Relaxed structures: Mo2Ru3Ir2Rh

In Mo2Ru3Ir2Rh, every Ir atom was replaced by Al, Cu or Ag. Each began in the structure of Mo2Ru3Ir2Rh, and the atoms and the lattice relaxed within its symmetry.

Mo2Ru3Ir2Rh (Amm2), relaxed in PBEsol (our DFT code):
{"group": "Amm2", "cell": {"a": 4.338, "b": 5.442, "c": 9.415}, "sites": [["Ir", "4e", 0.5, 0.249, 0.9174], ["Mo", "2a", 0, 0, 0.3334], ["Mo", "2b", 0.5, 0, 0.6659], ["Rh", "2b", 0.5, 0, 0.1659], ["Ru", "2a", 0, 0, 0.8337], ["Ru", "4d", 0, 0.2481, 0.0832]]}

Mo2Ru3Ir2Rh (Amm2), relaxed in optPBE-vdW (VASP):
{"group": "Amm2", "cell": {"a": 4.396, "b": 5.522, "c": 9.552}, "sites": [["Ir", "4e", 0.5, 0.2493, 0.9172], ["Mo", "2a", 0, 0, 0.3334], ["Mo", "2b", 0.5, 0, 0.6659], ["Rh", "2b", 0.5, 0, 0.166], ["Ru", "2a", 0, 0, 0.8335], ["Ru", "4d", 0, 0.2483, 0.0834]]}

Mo2Ru3Ir2Rh (Amm2), relaxed in r2SCAN+SOC (our DFT code):
{"group": "Amm2", "cell": {"a": 4.355, "b": 5.47, "c": 9.461}, "sites": [["Ir", "4e", 0.5, 0.2492, 0.9174], ["Mo", "2a", 0, 0, 0.3335], ["Mo", "2b", 0.5, 0, 0.6657], ["Rh", "2b", 0.5, 0, 0.1662], ["Ru", "2a", 0, 0, 0.8336], ["Ru", "4d", 0, 0.2479, 0.0831]]}

Mo2Ru3Ir2Rh (Amm2), relaxed in HSE03+SOC (our DFT code):
{"group": "Amm2", "cell": {"a": 4.33, "b": 5.444, "c": 9.411}, "sites": [["Ir", "4e", 0.5, 0.25, 0.9172], ["Mo", "2a", 0, 0, 0.3336], ["Mo", "2b", 0.5, 0, 0.6656], ["Rh", "2b", 0.5, 0, 0.1667], ["Ru", "2a", 0, 0, 0.8334], ["Ru", "4d", 0, 0.2478, 0.0831]]}

Mo2Ru3Ir2Rh (Amm2), relaxed in HSE06 (our DFT code):
{"group": "Amm2", "cell": {"a": 4.326, "b": 5.438, "c": 9.4}, "sites": [["Ir", "4e", 0.5, 0.2499, 0.4171], ["Mo", "2a", 0, 0, 0.3338], ["Mo", "2b", 0.5, 0, 0.6656], ["Rh", "2b", 0.5, 0, 0.1669], ["Ru", "2a", 0, 0, 0.8335], ["Ru", "4d", 0, 0.2475, 0.083]]}

Mo2Ru3Al2Rh (Amm2), relaxed in PBEsol (our DFT code):
{"group": "Amm2", "cell": {"a": 4.326, "b": 5.576, "c": 9.312}, "sites": [["Al", "4e", 0.5, 0.2359, 0.9228], ["Mo", "2a", 0, 0, 0.3273], ["Mo", "2b", 0.5, 0, 0.6687], ["Rh", "2b", 0.5, 0, 0.1847], ["Ru", "2a", 0, 0, 0.8287], ["Ru", "4d", 0, 0.2442, 0.5726]]}

Mo2Ru3Al2Rh (Amm2), relaxed in r2SCAN+SOC (our DFT code):
{"group": "Amm2", "cell": {"a": 4.339, "b": 5.609, "c": 9.353}, "sites": [["Al", "4e", 0.5, 0.2349, 0.9233], ["Mo", "2a", 0, 0, 0.3272], ["Mo", "2b", 0.5, 0, 0.6686], ["Rh", "2b", 0.5, 0, 0.1856], ["Ru", "2a", 0, 0, 0.8286], ["Ru", "4d", 0, 0.2439, 0.5718]]}

Mo2Ru3Al2Rh (Amm2), relaxed in HSE06 (our DFT code):
{"group": "Amm2", "cell": {"a": 4.299, "b": 5.584, "c": 9.334}, "sites": [["Al", "4e", 0.5, 0.2341, 0.9239], ["Mo", "2a", 0, 0, 0.3272], ["Mo", "2b", 0.5, 0, 0.6696], ["Rh", "2b", 0.5, 0, 0.1866], ["Ru", "2a", 0, 0, 0.8269], ["Ru", "4d", 0, 0.2437, 0.571]]}

Mo2Ru3Cu2Rh (Amm2), relaxed in PBEsol (our DFT code):
{"group": "Amm2", "cell": {"a": 4.26, "b": 5.415, "c": 9.276}, "sites": [["Cu", "4e", 0.5, 0.2434, 0.9182], ["Mo", "2a", 0, 0, 0.336], ["Mo", "2b", 0.5, 0, 0.6652], ["Rh", "2b", 0.5, 0, 0.1723], ["Ru", "2a", 0, 0, 0.8347], ["Ru", "4d", 0, 0.2474, 0.0776]]}

Mo2Ru3Cu2Rh (Amm2), relaxed in r2SCAN+SOC (our DFT code):
{"group": "Amm2", "cell": {"a": 4.276, "b": 5.442, "c": 9.332}, "sites": [["Cu", "4e", 0.5, 0.2423, 0.9183], ["Mo", "2a", 0, 0, 0.3366], ["Mo", "2b", 0.5, 0, 0.6648], ["Rh", "2b", 0.5, 0, 0.1738], ["Ru", "2a", 0, 0, 0.8345], ["Ru", "4d", 0, 0.2473, 0.0769]]}

Mo2Ru3Cu2Rh (Amm2), relaxed in HSE06 (our DFT code):
{"group": "Amm2", "cell": {"a": 4.25, "b": 5.414, "c": 9.32}, "sites": [["Cu", "4e", 0.5, 0.2418, 0.9184], ["Mo", "2a", 0, 0, 0.3371], ["Mo", "2b", 0.5, 0, 0.6645], ["Rh", "2b", 0.5, 0, 0.1754], ["Ru", "2a", 0, 0, 0.8336], ["Ru", "4d", 0, 0.2473, 0.0764]]}

Mo2Ru3Ag2Rh (Amm2), relaxed in PBEsol (our DFT code):
{"group": "Amm2", "cell": {"a": 4.383, "b": 5.472, "c": 9.665}, "sites": [["Ag", "4e", 0.5, 0.2487, 0.4212], ["Mo", "2a", 0, 0, 0.3155], ["Mo", "2b", 0.5, 0, 0.6717], ["Rh", "2b", 0.5, 0, 0.1677], ["Ru", "2a", 0, 0, 0.8305], ["Ru", "4d", 0, 0.2476, 0.0862]]}

Mo2Ru3Ag2Rh (Amm2), relaxed in optPBE-vdW (VASP):
{"group": "Amm2", "cell": {"a": 4.446, "b": 5.55, "c": 9.864}, "sites": [["Ag", "4e", 0.5, 0.2482, 0.4219], ["Mo", "2a", 0, 0, 0.3121], ["Mo", "2b", 0.5, 0, 0.6726], ["Rh", "2b", 0.5, 0, 0.1683], ["Ru", "2a", 0, 0, 0.8299], ["Ru", "4d", 0, 0.2481, 0.0867]]}

Mo2Ru3Ag2Rh (Amm2), relaxed in r2SCAN+SOC (our DFT code):
{"group": "Amm2", "cell": {"a": 4.404, "b": 5.496, "c": 9.769}, "sites": [["Ag", "4e", 0.5, 0.248, 0.4219], ["Mo", "2a", 0, 0, 0.3118], ["Mo", "2b", 0.5, 0, 0.6729], ["Rh", "2b", 0.5, 0, 0.168], ["Ru", "2a", 0, 0, 0.8303], ["Ru", "4d", 0, 0.2475, 0.0866]]}

Mo2Ru3Ag2Rh (Amm2), relaxed in HSE03+SOC (our DFT code):
{"group": "Amm2", "cell": {"a": 4.374, "b": 5.467, "c": 9.808}, "sites": [["Ag", "4e", 0.5, 0.2471, 0.4225], ["Mo", "2a", 0, 0, 0.3074], ["Mo", "2b", 0.5, 0, 0.6743], ["Rh", "2b", 0.5, 0, 0.168], ["Ru", "2a", 0, 0, 0.8297], ["Ru", "4d", 0, 0.2459, 0.0878]]}

Mo2Ru3Ag2Rh (Amm2), relaxed in HSE06 (our DFT code):
{"group": "Amm2", "cell": {"a": 4.367, "b": 5.46, "c": 9.811}, "sites": [["Ag", "4e", 0.5, 0.2469, 0.4226], ["Mo", "2a", 0, 0, 0.3066], ["Mo", "2b", 0.5, 0, 0.6746], ["Rh", "2b", 0.5, 0, 0.1678], ["Ru", "2a", 0, 0, 0.8297], ["Ru", "4d", 0, 0.2456, 0.088]]}

Mo2Ru3Ag2Rh (Amm2), held on the lattice of Mo2Ru3Ir2Rh, relaxed in r2SCAN (our DFT code):
{"group": "Amm2", "cell": {"a": 4.356, "b": 5.469, "c": 9.459}, "sites": [["Ag", "4e", 0.5, 0.2496, 0.4202], ["Mo", "2a", 0, 0, 0.3194], ["Mo", "2b", 0.5, 0, 0.6701], ["Rh", "2b", 0.5, 0, 0.1682], ["Ru", "2a", 0, 0, 0.8315], ["Ru", "4d", 0, 0.248, 0.0852]]}

Mo2Ru3Ag2Rh (Amm2), held on the lattice of Mo2Ru3Ir2Rh, relaxed in PBEsol (our DFT code):
{"group": "Amm2", "cell": {"a": 4.338, "b": 5.443, "c": 9.415}, "sites": [["Ag", "4e", 0.5, 0.2498, 0.4199], ["Mo", "2a", 0, 0, 0.3213], ["Mo", "2b", 0.5, 0, 0.6696], ["Rh", "2b", 0.5, 0, 0.1677], ["Ru", "2a", 0, 0, 0.8314], ["Ru", "4d", 0, 0.2481, 0.0851]]}

Mo2Ru3Ag2Rh (Amm2), held on the lattice of Mo2Ru3Ir2Rh, relaxed in r2SCAN+SOC (our DFT code):
{"group": "Amm2", "cell": {"a": 4.355, "b": 5.47, "c": 9.461}, "sites": [["Ag", "4e", 0.5, 0.2496, 0.4202], ["Mo", "2a", 0, 0, 0.3195], ["Mo", "2b", 0.5, 0, 0.6701], ["Rh", "2b", 0.5, 0, 0.1682], ["Ru", "2a", 0, 0, 0.8314], ["Ru", "4d", 0, 0.248, 0.0852]]}

Mo2Ru3Ag2Rh (Amm2), held on the lattice of Mo2Ru3Ir2Rh, relaxed in HSE06 (our DFT code):
{"group": "Amm2", "cell": {"a": 4.326, "b": 5.438, "c": 9.401}, "sites": [["Ag", "4e", 0.5, 0.249, 0.4203], ["Mo", "2a", 0, 0, 0.3173], ["Mo", "2b", 0.5, 0, 0.6707], ["Rh", "2b", 0.5, 0, 0.1682], ["Ru", "2a", 0, 0, 0.8311], ["Ru", "4d", 0, 0.2463, 0.086]]}
